Relaxed structures: SnSbCl

Hydrostatic pressure was applied to SnSbCl. The atoms and the lattice relaxed at each pressure.

SnSbCl (P3m1), unstable to distortion according to a learned potential, relaxed in PBE+D3(BJ) (Quantum ESPRESSO):
{"group": "P3m1", "cell": {"a": 4.344, "c": 5.496}, "sites": [["Cl", "1c", "2/3", "1/3", 0.6913], ["Sb", "1b", "1/3", "2/3", 0.273], ["Sn", "1a", 0, 0, 0.0357]]}

SnSbCl (P3m1), at 2 GPa, relaxed in PBE+D3(BJ) (Quantum ESPRESSO):
{"group": "P3m1", "cell": {"a": 4.286, "c": 5.335}, "sites": [["Cl", "1c", "2/3", "1/3", 0.6871], ["Sb", "1b", "1/3", "2/3", 0.2798], ["Sn", "1a", 0, 0, 0.0332]]}

SnSbCl (P3m1), at 4 GPa, relaxed in PBE+D3(BJ) (Quantum ESPRESSO):
{"group": "P3m1", "cell": {"a": 4.238, "c": 5.218}, "sites": [["Cl", "1c", "2/3", "1/3", 0.6846], ["Sb", "1b", "1/3", "2/3", 0.2851], ["Sn", "1a", 0, 0, 0.0303]]}

SnSbCl (P3m1), at 6 GPa, relaxed in PBE+D3(BJ) (Quantum ESPRESSO):
{"group": "P3m1", "cell": {"a": 4.194, "c": 5.13}, "sites": [["Cl", "1c", "2/3", "1/3", 0.6831], ["Sb", "1b", "1/3", "2/3", 0.2894], ["Sn", "1a", 0, 0, 0.0275]]}
